Relaxed structures from a DFT study of Mg on In's site in InN (P63mc)

They can include metastable forms and reference structures, such as a clean host or a free molecule. Learned potentials proposed many of the starting structures, and made any amorphous part.

A periodic cell (In35MgN36, charge -1), relaxed in r2SCAN:
72
Lattice="10.6423 0 0 5.3212 9.2165 0 0 0 11.4437" pbc="T T T"
N 10.633 2.048 2.076
N 3.543 2.049 2.152
N 7.083 2.047 2.152
N 5.315 5.121 2.159
N 8.861 5.122 2.15
N 12.41 5.123 2.152
N 7.088 8.192 2.152
N 10.633 8.192 2.151
N 14.18 8.191 2.152
In 1.736 1.044 2.803
In 5.312 1.026 2.839
In 8.89 1.042 2.804
In 3.536 4.096 2.838
In 7.093 4.094 2.837
In 10.635 4.061 2.804
In 5.312 7.174 2.838
In 8.857 7.167 2.837
In 12.409 7.168 2.837
N 1.774 1.032 4.99
N 5.321 1.03 5.016
N 8.869 1.03 4.992
N 3.547 4.102 5.014
N 7.098 4.101 5.014
N 10.643 4.1 4.991
N 5.321 7.176 5.014
N 8.867 7.173 5.014
N 12.416 7.175 5.014
In 3.54 2.05 5.704
In 7.104 2.049 5.703
In 10.643 2.054 5.694
In 5.323 5.127 5.701
In 8.878 5.122 5.704
In 12.408 5.123 5.703
In 7.095 8.211 5.703
In 10.641 8.197 5.707
In 14.19 8.209 5.703
N 3.533 2.045 7.875
N 7.093 2.043 7.875
N 10.633 2.048 7.854
N 5.314 5.122 7.872
N 8.868 5.115 7.876
N 12.402 5.117 7.874
N 7.087 8.203 7.875
N 10.633 8.193 7.879
N 14.18 8.2 7.875
In 1.749 1.035 8.614
In 5.312 1.029 8.571
In 8.874 1.032 8.612
In 3.537 4.096 8.568
In 7.089 4.094 8.568
In 10.635 4.078 8.613
In 5.313 7.173 8.567
In 8.855 7.166 8.572
In 12.41 7.166 8.572
N 5.319 1.036 10.742
N 3.552 4.105 10.736
N 7.092 4.103 10.736
N 5.32 7.172 10.736
N 8.86 7.169 10.741
N 12.42 7.168 10.742
N 1.721 1.065 10.766
N 8.916 1.058 10.765
N 10.646 4.036 10.765
In 3.514 2.047 11.417
In 7.125 2.044 11.417
Mg 10.633 2.051 11.423
In 5.323 5.128 11.428
In 8.895 5.101 11.415
In 12.391 5.1 11.417
In 7.086 8.234 11.417
In 10.64 8.197 11.42
In 14.195 8.23 11.417

A periodic cell (In35MgN36, charge +1), relaxed in r2SCAN:
72
Lattice="10.6423 0 0 5.3212 9.2165 0 0 0 11.4437" pbc="T T T"
In 3.369 2.128 0.184
In 6.945 8.315 0.182
N 1.238 1.35 0.44
N 11.082 1.79 1.747
N 7.216 2.015 2.12
N 8.95 5.031 2.12
N 5.387 5.078 2.128
N 12.503 5.104 2.114
N 14.243 8.117 2.111
N 10.691 8.163 2.136
N 3.683 2.029 2.318
N 7.17 8.085 2.323
In 9.023 0.955 2.661
In 10.771 3.99 2.659
In 7.154 4.059 2.83
In 12.453 7.141 2.83
In 5.461 0.975 2.86
In 3.62 4.104 2.868
In 5.347 7.096 2.866
In 8.976 7.072 2.856
In 1.982 0.903 3.009
N 8.935 1.012 4.868
N 10.687 4.048 4.869
N 5.393 0.988 5.021
N 3.586 4.109 5.027
N 7.121 4.085 5.003
N 5.335 7.135 5.024
N 8.938 7.13 5.018
N 12.44 7.159 5.002
N 1.826 0.998 5.182
In 7.161 2.03 5.662
In 3.661 2.073 5.664
In 10.63 2.06 5.658
In 5.354 5.106 5.738
In 8.921 5.079 5.662
In 12.431 5.104 5.664
In 7.135 8.087 5.662
In 10.677 8.176 5.734
In 14.217 8.192 5.663
N 7.052 2.053 7.839
N 8.84 5.148 7.839
N 12.391 5.125 7.836
N 14.172 8.205 7.835
N 3.543 2.078 7.859
N 10.571 2.088 7.873
N 5.293 5.131 7.902
N 7.067 8.171 7.858
N 10.602 8.212 7.903
In 1.742 1.036 8.092
In 7.078 4.101 8.546
In 12.392 7.179 8.536
In 5.285 1.043 8.601
In 8.794 1.014 8.571
In 3.513 4.113 8.58
In 10.61 4.16 8.575
In 5.288 7.182 8.58
In 8.833 7.184 8.603
N 8.725 1.066 10.716
N 3.48 4.107 10.746
N 7.036 4.132 10.712
N 10.542 4.202 10.719
N 5.283 7.229 10.746
N 12.348 7.212 10.704
N 5.115 1.097 10.778
N 8.716 7.315 10.78
Mg 10.273 2.263 11.186
In 6.97 2.084 11.402
In 5.271 5.154 11.407
In 8.778 5.216 11.402
In 12.347 5.16 11.387
In 10.576 8.239 11.416
In 14.126 8.24 11.386

A periodic cell (In35MgN36, charge +1, atomic moments summing to 1.3 μB), relaxed in r2SCAN:
72
Lattice="10.6423 0 0 5.3212 9.2165 0 0 0 11.4437" pbc="T T T"
In 7.07 2.058 0.026
In 5.328 5.016 0.043
In 7.003 8.088 0.015
In 14.285 8.112 0.018
In 10.644 8.194 0.02
In 3.68 2.128 0.076
Mg 10.628 2.351 0.155
N 10.633 2.104 2.141
N 3.533 2.045 2.189
N 7.085 2.049 2.174
N 5.312 5.087 2.2
N 8.847 5.154 2.159
N 12.422 5.157 2.162
N 7.07 8.199 2.162
N 10.636 8.204 2.179
N 14.205 8.203 2.165
In 1.721 1.033 2.845
In 8.891 1.041 2.838
In 10.633 4.147 2.849
In 5.32 1.017 2.899
In 3.514 4.112 2.896
In 7.109 4.103 2.885
In 5.313 7.146 2.876
In 8.854 7.19 2.867
In 12.42 7.195 2.871
N 1.765 1.039 5.011
N 8.87 1.04 5.005
N 7.108 4.104 5.049
N 10.641 4.171 5.005
N 5.319 7.166 5.035
N 8.862 7.201 5.031
N 12.425 7.204 5.035
N 5.318 1.053 5.062
N 3.532 4.103 5.057
In 10.636 2.117 5.625
In 3.527 2.056 5.73
In 7.113 2.058 5.729
In 5.322 5.118 5.719
In 8.869 5.158 5.731
In 12.412 5.16 5.732
In 7.083 8.209 5.71
In 10.642 8.207 5.721
In 14.203 8.218 5.716
N 10.623 2.168 7.763
N 3.505 2.039 7.932
N 7.116 2.039 7.925
N 5.313 5.092 7.884
N 8.849 5.162 7.9
N 12.417 5.165 7.902
N 7.062 8.209 7.888
N 10.635 8.21 7.89
N 14.208 8.22 7.896
In 1.664 1.065 8.459
In 8.95 1.071 8.512
In 5.313 1.031 8.564
In 3.525 4.109 8.566
In 7.098 4.106 8.575
In 10.633 4.157 8.595
In 5.311 7.137 8.581
In 8.849 7.21 8.572
In 12.422 7.215 8.572
N 10.002 0.641 10.493
N 0.74 0.675 10.493
N 5.312 1.018 10.741
N 3.503 4.076 10.743
N 7.128 4.064 10.745
N 5.319 6.97 10.74
N 8.841 7.236 10.748
N 12.447 7.241 10.749
N 10.64 4.16 10.755
In 8.867 5.166 11.437
In 12.402 5.176 11.441

A periodic cell (In35MgN36, atomic moments summing to 0.8 μB), relaxed in r2SCAN:
72
Lattice="10.6423 0 0 5.3212 9.2165 0 0 0 11.4437" pbc="T T T"
In 7.122 2.05 -0.001
In 8.892 5.098 -0.001
N 10.657 2.044 2.044
N 3.524 2.044 2.131
N 5.323 5.121 2.147
N 7.091 8.222 2.115
N 10.646 8.191 2.135
N 7.073 2.06 2.165
N 8.85 5.135 2.166
N 12.423 5.133 2.167
N 14.185 8.183 2.165
In 1.738 1.046 2.823
In 5.314 1.016 2.836
In 8.903 1.045 2.769
In 3.547 4.099 2.837
In 10.646 4.062 2.773
In 5.323 7.172 2.827
In 8.872 7.183 2.832
In 7.085 4.104 2.853
In 12.412 7.175 2.857
N 5.302 1.029 5.009
N 8.866 1.036 4.982
N 3.549 4.096 5.017
N 7.088 4.104 5.023
N 10.638 4.098 4.983
N 5.327 7.171 5.005
N 8.86 7.185 5.007
N 12.407 7.179 5.029
N 1.754 1.038 5.081
In 7.099 2.046 5.68
In 3.542 2.057 5.718
In 10.61 2.07 5.708
In 5.32 5.127 5.71
In 8.877 5.12 5.676
In 12.399 5.117 5.687
In 7.09 8.195 5.712
In 10.634 8.201 5.721
In 14.192 8.217 5.68
N 3.523 2.042 7.926
N 7.083 2.041 7.857
N 10.611 2.056 7.92
N 5.307 5.119 7.876
N 8.863 5.111 7.854
N 12.391 5.11 7.863
N 7.083 8.196 7.92
N 10.628 8.191 7.886
N 14.181 8.205 7.857
In 1.737 1.028 8.492
In 12.42 7.16 8.548
In 5.325 1.022 8.579
In 8.835 1.017 8.634
In 3.527 4.112 8.576
In 7.092 4.088 8.558
In 10.627 4.11 8.637
In 8.868 7.142 8.572
In 5.291 7.165 8.576
N 5.352 1.029 10.74
N 3.558 4.115 10.737
N 7.107 4.096 10.726
N 8.892 7.141 10.736
N 5.32 7.166 10.738
N 12.439 7.16 10.722
N 1.74 1.059 10.804
N 8.916 1.062 10.791
N 10.647 4.036 10.794
In 3.575 2.065 11.42
Mg 10.54 2.105 11.351
In 5.333 5.121 11.412
In 12.402 5.104 11.433
In 7.113 8.168 11.402
In 10.665 8.185 11.401
In 14.199 8.222 11.431

A periodic cell (In35MgN36, atomic moments summing to 0.8 μB), relaxed in r2SCAN:
72
Lattice="10.6423 0 0 5.3212 9.2165 0 0 0 11.4437" pbc="T T T"
N 10.634 2.046 2.087
N 8.86 5.122 2.148
N 7.088 8.193 2.15
N 10.635 8.193 2.15
N 3.541 2.049 2.152
N 7.084 2.049 2.15
N 5.315 5.12 2.154
N 12.409 5.123 2.151
N 14.18 8.19 2.151
In 1.734 1.039 2.814
In 5.311 1.024 2.84
In 8.886 1.039 2.813
In 3.536 4.095 2.84
In 7.09 4.094 2.84
In 10.632 4.061 2.811
In 5.313 7.171 2.839
In 8.856 7.166 2.838
In 12.407 7.166 2.842
N 1.772 1.031 4.993
N 5.319 1.03 5.014
N 8.868 1.03 4.996
N 3.546 4.102 5.013
N 7.095 4.101 5.013
N 10.642 4.102 4.994
N 5.321 7.176 5.012
N 8.867 7.175 5.012
N 12.415 7.174 5.016
In 3.539 2.051 5.703
In 7.101 2.051 5.704
In 10.643 2.056 5.696
In 5.321 5.129 5.703
In 8.877 5.124 5.703
In 12.409 5.123 5.704
In 7.096 8.21 5.702
In 10.641 8.2 5.708
In 14.19 8.208 5.704
N 3.534 2.044 7.875
N 7.091 2.044 7.874
N 10.632 2.047 7.858
N 5.314 5.12 7.872
N 8.867 5.115 7.873
N 12.403 5.117 7.874
N 7.087 8.198 7.875
N 10.634 8.192 7.879
N 14.181 8.198 7.874
In 1.751 1.029 8.606
In 5.312 1.026 8.571
In 8.87 1.029 8.606
In 3.537 4.094 8.566
In 7.089 4.094 8.565
In 10.633 4.08 8.608
In 5.312 7.17 8.566
In 8.856 7.164 8.57
In 12.41 7.165 8.572
N 5.319 1.036 10.741
N 3.55 4.105 10.735
N 7.094 4.103 10.735
N 5.32 7.174 10.735
N 8.862 7.17 10.74
N 12.421 7.169 10.742
N 1.731 1.061 10.755
N 8.909 1.054 10.758
N 10.646 4.046 10.758
In 7.126 2.048 11.42
In 3.52 2.051 11.422
Mg 10.637 2.057 11.424
In 5.325 5.129 11.427
In 8.896 5.105 11.417
In 12.394 5.104 11.42
In 7.09 8.233 11.418
In 10.644 8.2 11.421
In 14.198 8.23 11.42

A periodic cell (In69MgN70, charge -1), relaxed in r2SCAN:
140
Lattice="10.6423 6.1444 -5.7219 3.5474 12.2887 5.7219 12.4161 -3.0722 5.7219" pbc="T T T"
N 8.868 5.12 -3.562
N 12.417 5.118 -3.564
N 10.641 8.193 -3.625
In 7.098 4.1 -2.876
In 10.642 4.098 -2.879
In 8.898 7.187 -2.904
In 12.385 7.185 -2.907
N 1.724 1.054 -0.677
N 7.095 4.096 -0.703
N 10.643 4.093 -0.704
N 14.193 4.095 -0.702
N 17.746 4.101 -0.698
N 8.868 7.169 -0.715
N 12.415 7.167 -0.717
N 15.963 7.167 -0.705
N 10.64 10.241 -0.717
N 14.188 10.24 -0.707
N 12.414 13.314 -0.705
In 3.508 2.038 -0.021
In 7.09 2.047 -0.014
In 10.645 2.046 -0.007
In 14.188 2.047 -0.006
In 5.318 5.119 -0.014
In 8.869 5.124 -0.02
In 12.417 5.124 -0.02
In 15.97 5.118 -0.012
In 19.552 5.111 -0.018
In 7.098 8.192 -0.02
In 10.642 8.193 -0.026
In 14.185 8.189 -0.023
In 17.741 8.188 -0.015
In 8.872 11.264 -0.019
In 12.41 11.264 -0.023
In 15.962 11.264 -0.02
In 14.187 14.343 -0.016
N 5.323 -1.026 2.158
N 3.548 2.048 2.158
N 7.095 2.047 2.157
N 10.648 2.042 2.161
N 14.182 2.042 2.162
N 17.735 2.048 2.159
N 1.773 5.123 2.158
N 5.322 5.122 2.158
N 8.871 5.12 2.155
N 12.416 5.12 2.155
N 15.96 5.12 2.16
N 19.508 5.122 2.16
N 7.095 8.196 2.155
N 10.642 8.193 2.152
N 14.188 8.192 2.151
N 17.733 8.193 2.156
N 21.282 8.197 2.158
N 8.867 11.266 2.155
N 12.414 11.264 2.152
N 15.962 11.265 2.151
N 19.51 11.267 2.156
N 10.639 14.336 2.16
N 14.188 14.334 2.156
N 17.737 14.337 2.156
In 5.316 1.025 2.844
In 3.544 4.095 2.84
In 7.096 4.096 2.844
In 10.644 4.09 2.849
In 17.741 4.098 2.846
In 23.056 7.135 2.815
In 5.321 7.171 2.844
In 8.869 7.169 2.844
In 12.415 7.168 2.845
In 15.961 7.169 2.848
In 19.512 7.169 2.843
In 7.09 10.246 2.849
In 10.64 10.241 2.845
In 14.188 10.24 2.842
In 17.736 10.241 2.845
In 21.285 10.239 2.847
In 12.414 13.312 2.848
In 15.963 13.313 2.845
In 17.735 16.388 2.847
In 8.87 1.022 2.851
In 12.415 1.007 2.896
In 15.961 1.023 2.852
In 14.187 4.09 2.851
In 8.861 13.315 2.851
In 19.51 13.313 2.851
N 10.694 -2.018 5.046
N 8.868 1.025 5.02
N 12.416 0.966 5.046
N 15.966 1.026 5.021
N 7.095 4.096 5.016
N 10.643 4.088 5.02
N 14.189 4.088 5.022
N 17.737 4.097 5.019
N 5.32 7.169 5.016
N 8.867 7.168 5.017
N 12.416 7.168 5.018
N 15.962 7.17 5.02
N 19.509 7.171 5.018
N 3.547 10.24 5.02
N 7.088 10.245 5.02
N 10.642 10.241 5.018
N 14.189 10.24 5.01
N 17.738 10.242 5.012
N 21.285 10.244 5.02
N 8.861 13.317 5.022
N 12.416 13.311 5.02
N 15.964 13.313 5.013
N 19.512 13.314 5.021
N 23.067 13.319 5.024
Mg 12.416 -1.022 5.715
In 10.671 2.019 5.701
In 14.161 2.019 5.701
In 8.872 5.116 5.706
In 12.416 5.116 5.708
In 15.959 5.118 5.708
In 7.092 8.199 5.706
In 10.641 8.192 5.71
In 14.188 8.197 5.716
In 17.736 8.197 5.715
In 5.31 11.305 5.701
In 8.864 11.268 5.707
In 12.418 11.262 5.716
In 15.963 11.265 5.71
In 19.508 11.264 5.716
In 23.059 11.272 5.71
In 21.289 14.34 5.709
In 24.844 14.378 5.703
N 12.414 5.125 7.88
N 15.962 5.123 7.879
N 10.642 8.193 7.882
N 14.19 8.202 7.884
N 17.734 8.201 7.883
N 12.424 11.261 7.883
N 15.963 11.265 7.865
N 19.502 11.263 7.884
In 14.187 4.093 8.566
In 12.42 7.173 8.575
In 15.962 7.172 8.573
In 10.647 10.244 8.575
In 17.721 10.25 8.617
In 14.204 10.25 8.619

A periodic cell (In35MgN36, charge -1), relaxed in HSE06:
72
Lattice="10.6423 0 0 5.3212 9.2165 0 0 0 11.4437" pbc="T T T"
N 10.634 2.048 2.098
N 3.542 2.049 2.152
N 7.085 2.048 2.152
N 5.315 5.121 2.155
N 8.861 5.122 2.152
N 12.41 5.122 2.152
N 7.089 8.191 2.152
N 10.635 8.193 2.151
N 14.181 8.191 2.152
In 1.738 1.042 2.808
In 5.313 1.027 2.836
In 8.889 1.04 2.81
In 3.538 4.095 2.836
In 7.091 4.095 2.837
In 10.635 4.064 2.809
In 5.314 7.174 2.837
In 8.858 7.167 2.836
In 12.41 7.167 2.836
N 1.772 1.031 4.997
N 5.32 1.03 5.013
N 8.868 1.03 4.998
N 3.546 4.102 5.013
N 7.095 4.101 5.013
N 10.642 4.101 4.997
N 5.32 7.176 5.013
N 8.867 7.173 5.014
N 12.415 7.173 5.013
In 7.101 2.05 5.703
In 3.539 2.051 5.703
In 10.641 2.055 5.7
In 5.321 5.127 5.701
In 8.876 5.122 5.704
In 12.408 5.122 5.703
In 7.095 8.208 5.703
In 10.641 8.199 5.705
In 14.188 8.207 5.703
N 3.536 2.046 7.873
N 7.091 2.045 7.874
N 10.634 2.047 7.86
N 5.315 5.121 7.871
N 8.867 5.118 7.875
N 12.404 5.118 7.874
N 7.087 8.199 7.874
N 10.635 8.192 7.875
N 14.181 8.198 7.874
In 1.754 1.033 8.61
In 5.312 1.027 8.571
In 8.872 1.031 8.609
In 3.538 4.096 8.567
In 7.09 4.095 8.567
In 10.635 4.081 8.61
In 5.313 7.172 8.567
In 8.857 7.168 8.573
In 12.41 7.167 8.572
N 5.318 1.036 10.74
N 3.55 4.104 10.735
N 7.092 4.102 10.735
N 5.32 7.173 10.735
N 8.862 7.17 10.741
N 12.419 7.169 10.741
N 1.732 1.056 10.758
N 8.905 1.052 10.758
N 10.644 4.053 10.759
In 3.514 2.045 11.416
In 7.124 2.043 11.417
Mg 10.636 2.052 11.429
In 5.322 5.128 11.424
In 8.893 5.104 11.416
In 12.391 5.102 11.416
In 7.087 8.232 11.417
In 10.64 8.198 11.419
In 14.194 8.23 11.417

A periodic cell (In35MgN36, net moment 1 μB), relaxed in HSE06:
72
Lattice="10.6423 0 0 5.3212 9.2165 0 0 0 11.4437" pbc="T T T"
N 10.633 2.047 2.088
N 8.861 5.123 2.15
N 3.543 2.05 2.151
N 7.085 2.05 2.15
N 5.314 5.121 2.155
N 12.411 5.122 2.151
N 7.09 8.191 2.151
N 10.636 8.194 2.15
N 14.182 8.19 2.151
In 1.735 1.039 2.812
In 5.311 1.024 2.842
In 8.886 1.038 2.814
In 3.536 4.094 2.843
In 7.09 4.095 2.842
In 10.632 4.062 2.812
In 5.313 7.172 2.842
In 8.858 7.167 2.841
In 12.408 7.166 2.842
N 1.771 1.03 4.995
N 5.32 1.03 5.015
N 8.868 1.029 4.996
N 3.545 4.101 5.016
N 7.096 4.101 5.014
N 10.641 4.099 4.995
N 5.32 7.175 5.014
N 8.867 7.173 5.014
N 12.415 7.173 5.014
In 3.539 2.05 5.702
In 7.102 2.051 5.702
In 10.642 2.054 5.698
In 5.322 5.127 5.7
In 8.877 5.123 5.703
In 12.407 5.122 5.702
In 7.095 8.207 5.702
In 10.641 8.198 5.704
In 14.19 8.207 5.702
N 3.535 2.046 7.875
N 7.091 2.045 7.875
N 10.634 2.048 7.858
N 5.313 5.121 7.871
N 8.867 5.117 7.876
N 12.404 5.118 7.875
N 7.088 8.2 7.875
N 10.634 8.193 7.877
N 14.181 8.198 7.875
In 1.751 1.032 8.605
In 5.312 1.026 8.566
In 8.872 1.031 8.603
In 3.537 4.096 8.563
In 7.088 4.095 8.563
In 10.634 4.08 8.605
In 5.313 7.171 8.562
In 8.857 7.167 8.566
In 12.409 7.167 8.566
N 5.319 1.034 10.737
N 3.549 4.104 10.733
N 7.091 4.103 10.733
N 5.32 7.172 10.733
N 8.863 7.171 10.738
N 12.419 7.17 10.738
N 1.73 1.058 10.758
N 8.905 1.052 10.758
N 10.644 4.05 10.758
In 3.519 2.05 11.421
In 7.124 2.05 11.422
Mg 10.642 2.056 11.431
In 5.324 5.129 11.429
In 8.893 5.106 11.42
In 12.396 5.105 11.422
In 7.089 8.231 11.421
In 10.642 8.199 11.424
In 14.199 8.227 11.422

A periodic cell (In35MgN36, charge +1), relaxed in HSE06:
72
Lattice="10.6423 0 0 5.3212 9.2165 0 0 0 11.4437" pbc="T T T"
In 3.376 2.132 0.194
In 6.946 8.306 0.193
N 1.25 1.341 0.453
N 11.082 1.788 1.759
N 7.215 2.018 2.115
N 8.95 5.03 2.115
N 5.382 5.081 2.133
N 12.501 5.107 2.113
N 14.241 8.119 2.111
N 10.687 8.165 2.141
N 3.683 2.033 2.322
N 7.168 8.082 2.326
In 9.006 0.947 2.672
In 10.772 4.007 2.668
In 7.153 4.06 2.828
In 12.451 7.144 2.829
In 5.46 0.98 2.86
In 3.616 4.106 2.872
In 5.344 7.098 2.871
In 8.971 7.069 2.856
In 1.981 0.903 2.992
N 8.933 1.013 4.874
N 10.686 4.052 4.873
N 5.392 0.991 5.021
N 3.584 4.111 5.029
N 7.123 4.084 4.999
N 5.331 7.136 5.028
N 8.936 7.129 5.018
N 12.44 7.159 5.001
N 1.826 0.997 5.162
In 10.63 2.061 5.646
In 7.158 2.032 5.667
In 3.658 2.073 5.66
In 5.356 5.105 5.737
In 8.918 5.08 5.666
In 12.431 5.106 5.671
In 7.134 8.09 5.658
In 10.677 8.177 5.734
In 14.213 8.193 5.671
N 7.051 2.053 7.842
N 8.839 5.149 7.841
N 12.394 5.128 7.841
N 14.171 8.203 7.841
N 3.541 2.078 7.855
N 10.575 2.086 7.861
N 5.295 5.131 7.901
N 7.066 8.173 7.854
N 10.603 8.211 7.902
In 1.74 1.038 8.057
In 7.079 4.101 8.548
In 12.39 7.181 8.545
In 5.283 1.041 8.6
In 8.796 1.016 8.564
In 3.514 4.114 8.582
In 10.61 4.159 8.566
In 5.287 7.182 8.584
In 8.833 7.187 8.602
N 8.727 1.062 10.705
N 3.482 4.104 10.749
N 7.04 4.131 10.715
N 10.546 4.204 10.707
N 12.35 7.212 10.711
N 5.114 1.093 10.778
N 5.288 7.228 10.751
N 8.716 7.316 10.779
Mg 10.286 2.256 11.193
In 6.976 2.078 11.395
In 5.274 5.152 11.41
In 8.788 5.213 11.395
In 12.348 5.156 11.384
In 10.575 8.237 11.419
In 14.13 8.24 11.383

A periodic cell (In35MgN36, charge -1), relaxed in DD-RSH-CAM:
72
Lattice="10.6423 0 0 5.3212 9.2165 0 0 0 11.4437" pbc="T T T"
N 10.633 2.048 2.095
N 3.542 2.048 2.152
N 7.085 2.048 2.153
N 5.315 5.121 2.155
N 8.86 5.122 2.152
N 12.41 5.122 2.153
N 7.089 8.191 2.152
N 10.634 8.193 2.151
N 14.18 8.19 2.152
In 1.738 1.041 2.807
In 5.313 1.027 2.836
In 8.889 1.04 2.809
In 3.538 4.095 2.836
In 7.091 4.095 2.836
In 10.635 4.064 2.808
In 5.314 7.173 2.836
In 8.858 7.167 2.836
In 12.41 7.167 2.836
N 1.772 1.031 4.996
N 5.32 1.03 5.014
N 8.869 1.03 4.997
N 3.546 4.102 5.013
N 7.096 4.101 5.013
N 10.642 4.101 4.996
N 5.32 7.176 5.013
N 8.867 7.173 5.014
N 12.415 7.173 5.014
In 7.101 2.05 5.703
In 3.539 2.051 5.703
In 10.642 2.055 5.699
In 5.321 5.127 5.7
In 8.876 5.122 5.704
In 12.408 5.122 5.703
In 7.095 8.208 5.702
In 10.642 8.199 5.704
In 14.188 8.207 5.703
N 3.535 2.046 7.874
N 7.091 2.045 7.875
N 10.634 2.047 7.86
N 5.315 5.121 7.871
N 8.867 5.118 7.876
N 12.404 5.118 7.875
N 7.087 8.199 7.874
N 10.634 8.192 7.876
N 14.181 8.198 7.875
In 1.753 1.033 8.611
In 5.312 1.027 8.571
In 8.872 1.031 8.609
In 3.538 4.096 8.566
In 7.09 4.095 8.567
In 10.635 4.08 8.611
In 5.313 7.172 8.567
In 8.857 7.167 8.572
In 12.41 7.167 8.572
N 5.319 1.036 10.741
N 3.55 4.104 10.735
N 7.093 4.103 10.735
N 5.32 7.173 10.735
N 8.862 7.17 10.742
N 12.42 7.169 10.742
N 1.729 1.059 10.76
N 8.909 1.054 10.76
N 10.644 4.049 10.761
In 3.513 2.046 11.416
In 7.124 2.044 11.417
Mg 10.636 2.052 11.429
In 5.322 5.128 11.424
In 8.893 5.103 11.416
In 12.391 5.102 11.416
In 7.087 8.233 11.416
In 10.64 8.198 11.419
In 14.195 8.23 11.417

A periodic cell (In35MgN36, net moment 1 μB), relaxed in DD-RSH-CAM:
72
Lattice="10.6423 0 0 5.3212 9.2165 0 0 0 11.4437" pbc="T T T"
N 10.633 2.048 2.085
N 8.86 5.123 2.15
N 3.543 2.05 2.15
N 7.085 2.05 2.15
N 5.314 5.121 2.155
N 12.411 5.122 2.151
N 7.09 8.191 2.151
N 10.636 8.194 2.15
N 14.182 8.19 2.151
In 1.735 1.038 2.812
In 5.312 1.024 2.843
In 8.886 1.038 2.814
In 3.536 4.095 2.844
In 7.09 4.095 2.842
In 10.632 4.062 2.812
In 5.313 7.172 2.842
In 8.858 7.167 2.841
In 12.408 7.166 2.842
N 1.771 1.03 4.995
N 5.32 1.03 5.016
N 8.868 1.029 4.996
N 3.545 4.101 5.016
N 7.096 4.101 5.015
N 10.641 4.099 4.995
N 5.32 7.176 5.015
N 8.867 7.174 5.015
N 12.416 7.174 5.015
In 3.539 2.05 5.701
In 7.102 2.051 5.702
In 10.642 2.054 5.697
In 5.322 5.127 5.699
In 8.877 5.123 5.702
In 12.407 5.122 5.702
In 7.095 8.207 5.702
In 10.641 8.198 5.704
In 14.19 8.207 5.702
N 3.534 2.045 7.876
N 7.091 2.044 7.876
N 10.633 2.047 7.858
N 5.313 5.12 7.872
N 8.867 5.116 7.877
N 12.403 5.117 7.876
N 7.087 8.2 7.876
N 10.634 8.193 7.877
N 14.181 8.198 7.876
In 1.75 1.032 8.604
In 5.312 1.026 8.563
In 8.873 1.031 8.601
In 3.537 4.096 8.562
In 7.088 4.095 8.561
In 10.634 4.079 8.604
In 5.313 7.171 8.561
In 8.857 7.167 8.564
In 12.409 7.167 8.564
N 5.319 1.034 10.737
N 3.549 4.104 10.733
N 7.091 4.103 10.732
N 5.32 7.172 10.732
N 8.863 7.171 10.737
N 12.419 7.171 10.737
N 1.727 1.059 10.759
N 8.908 1.054 10.759
N 10.643 4.047 10.759
In 3.519 2.05 11.422
In 7.124 2.051 11.423
Mg 10.642 2.057 11.433
In 5.324 5.13 11.43
In 8.893 5.107 11.421
In 12.396 5.105 11.422
In 7.089 8.231 11.421
In 10.643 8.199 11.424
In 14.201 8.227 11.423

A periodic cell (In35MgN36, charge +1), relaxed in DD-RSH-CAM:
72
Lattice="10.6423 0 0 5.3212 9.2165 0 0 0 11.4437" pbc="T T T"
In 3.385 2.133 0.194
In 6.949 8.295 0.194
N 1.264 1.331 0.468
N 11.073 1.793 1.768
N 7.212 2.017 2.115
N 8.948 5.032 2.115
N 5.38 5.082 2.135
N 12.495 5.106 2.111
N 14.237 8.122 2.108
N 10.683 8.166 2.143
N 3.68 2.037 2.323
N 7.163 8.081 2.328
In 8.993 0.944 2.685
In 10.766 4.019 2.682
In 7.153 4.059 2.826
In 12.449 7.144 2.824
In 5.455 0.982 2.858
In 3.612 4.109 2.873
In 5.338 7.099 2.871
In 8.967 7.071 2.855
In 1.97 0.91 2.978
N 8.924 1.01 4.881
N 10.684 4.062 4.882
N 5.394 0.992 5.019
N 3.583 4.117 5.028
N 7.123 4.085 5
N 5.327 7.136 5.026
N 8.936 7.128 5.017
N 12.44 7.16 4.997
N 1.825 0.999 5.162
In 3.659 2.076 5.65
In 10.623 2.065 5.633
In 7.131 8.087 5.647
In 7.152 2.036 5.674
In 5.355 5.106 5.737
In 8.912 5.084 5.673
In 12.432 5.112 5.677
In 10.676 8.178 5.73
In 14.21 8.19 5.677
N 3.543 2.077 7.845
N 7.051 2.053 7.849
N 10.574 2.086 7.847
N 8.838 5.149 7.848
N 12.394 5.129 7.847
N 7.067 8.172 7.844
N 14.17 8.201 7.847
N 5.295 5.131 7.902
N 10.603 8.211 7.899
In 1.74 1.039 8.041
In 12.388 7.182 8.548
In 5.279 1.04 8.599
In 8.801 1.018 8.562
In 3.514 4.11 8.58
In 7.077 4.102 8.552
In 10.611 4.153 8.564
In 5.291 7.184 8.581
In 8.831 7.191 8.601
N 8.742 1.063 10.701
N 3.486 4.102 10.749
N 7.042 4.13 10.719
N 10.551 4.193 10.703
N 5.291 7.226 10.749
N 12.353 7.21 10.715
N 5.125 1.092 10.779
N 8.723 7.309 10.78
Mg 10.307 2.245 11.209
In 6.99 2.075 11.392
In 5.277 5.15 11.411
In 8.796 5.204 11.392
In 12.35 5.151 11.38
In 10.576 8.237 11.419
In 14.135 8.241 11.379
